Relaxed structures: SnWSe4

Hydrostatic pressure was applied to SnWSe4. The atoms and the lattice relaxed at each pressure.

SnWSe4 (P2/m), at 1 GPa, relaxed in rev-vdW-DF2 (VASP):
{"group": "P2/m", "cell": {"a": 5.703, "b": 3.564, "c": 6.903, "beta": 93.29}, "sites": [["Se", "2m", 0.2629, 0, 0.3538], ["Se", "2n", 0.274, 0.5, 0.7973], ["Sn", "1a", 0, 0, 0], ["W", "1f", 0, 0.5, 0.5]]}

SnWSe4 (P2/m), at 2 GPa, relaxed in rev-vdW-DF2 (VASP):
{"group": "P2/m", "cell": {"a": 5.631, "b": 3.543, "c": 6.883, "beta": 93.46}, "sites": [["Se", "2m", 0.2661, 0, 0.3535], ["Se", "2n", 0.2779, 0.5, 0.798], ["Sn", "1a", 0, 0, 0], ["W", "1f", 0, 0.5, 0.5]]}

SnWSe4 (P2/m), at 4 GPa, relaxed in rev-vdW-DF2 (VASP):
{"group": "P2/m", "cell": {"a": 5.528, "b": 3.506, "c": 6.845, "beta": 93.74}, "sites": [["Se", "2m", 0.271, 0, 0.3529], ["Se", "2n", 0.2839, 0.5, 0.7993], ["Sn", "1a", 0, 0, 0], ["W", "1f", 0, 0.5, 0.5]]}
